Relaxed structures: Y2Pd2Pb

Films of Y2Pd2Pb with (100) faces were cut to different thicknesses. Each has the bulk's composition, and bare surfaces. The in-plane lattice was held at the bulk's, and all atoms relaxed.

Y2Pd2Pb (P4/mbm), relaxed in vdW-DF-cx (SIESTA):
{"group": "P4/mbm", "cell": {"a": 7.761, "c": 3.647}, "sites": [["Pb", "2a", 0, 0, 0], ["Pd", "4g", 0.1246, 0.3754, 0], ["Y", "4h", 0.1727, 0.6727, 0.5]]}

The (100) surface of Y2Pd2Pb (P4/mbm), 3.9 Å film, relaxed in vdW-DF-cx (SIESTA):
5
Lattice="7.7618 0 0 0 3.647 0 0 0 15.6673" pbc="T T F"
Pd 0.984 0 6.714
Y 6.405 1.824 6.877
Pb 3.881 0 7.834
Y 1.357 1.824 8.791
Pd 6.778 0 8.953

The (100) surface of Y2Pd2Pb (P4/mbm), 7.7 Å film, relaxed in vdW-DF-cx (SIESTA):
10
Lattice="7.7618 0 0 0 3.647 0 0 0 19.5216" pbc="T T F"
Y 6.43 1.824 6.781
Pd 0.939 0 6.856
Pb 3.861 0 7.709
Pd 6.814 0 8.886
Y 1.361 1.824 9.099
Y 5.242 1.824 10.423
Pd 2.933 0 10.635
Pb 7.742 0 11.812
Pd 4.82 0 12.666
Y 2.549 1.824 12.74

The (100) surface of Y2Pd2Pb (P4/mbm), 11.6 Å film, relaxed in vdW-DF-cx (SIESTA):
15
Lattice="7.7618 0 0 0 3.647 0 0 0 23.3759" pbc="T T F"
Y 6.447 1.824 6.743
Pd 0.971 0 6.851
Pb 3.858 0 7.71
Pd 6.803 0 8.822
Y 1.359 1.824 9.116
Y 5.232 1.824 10.397
Pd 2.949 0 10.661
Pb 0 0 11.688
Pd 4.813 0 12.715
Y 2.53 1.824 12.979
Y 6.402 1.824 14.26
Pd 0.959 0 14.554
Pb 3.904 0 15.665
Pd 6.791 0 16.525
Y 1.315 1.824 16.633
